Relaxed structures: Ti2C

In Ti2C, every Ti atom was replaced by Si, V, Nb or Ta. Each began in the structure of Ti2C, and the atoms and the lattice relaxed within its symmetry.

Si2C (Fd-3m), relaxed in PBEsol:
{"group": "Fd-3m", "origin": 2, "cell": {"a": 8.07}, "sites": [["C", "16d", 0, 0, 0.5], ["Si", "32e", 0.0023, 0.0023, 0.2477]]}

Nb2C (Fd-3m), unstable to distortion according to a learned potential, relaxed in PBEsol:
{"group": "Fd-3m", "origin": 2, "cell": {"a": 8.729}, "sites": [["C", "16d", 0, 0, 0.5], ["Nb", "32e", 0.0016, 0.0016, 0.7484]]}

Ta2C (Fd-3m), relaxed in PBEsol:
{"group": "Fd-3m", "origin": 2, "cell": {"a": 8.685}, "sites": [["C", "16d", 0, 0, 0.5], ["Ta", "32e", 0.0004, 0.0004, 0.7496]]}

V2C (Fd-3m), held on the lattice of Ti2C, relaxed in PBEsol:
{"group": "Fd-3m", "origin": 2, "cell": {"a": 8.549}, "sites": [["C", "16d", 0, 0, 0.5], ["V", "32e", 0.0089, 0.0089, 0.7411]]}
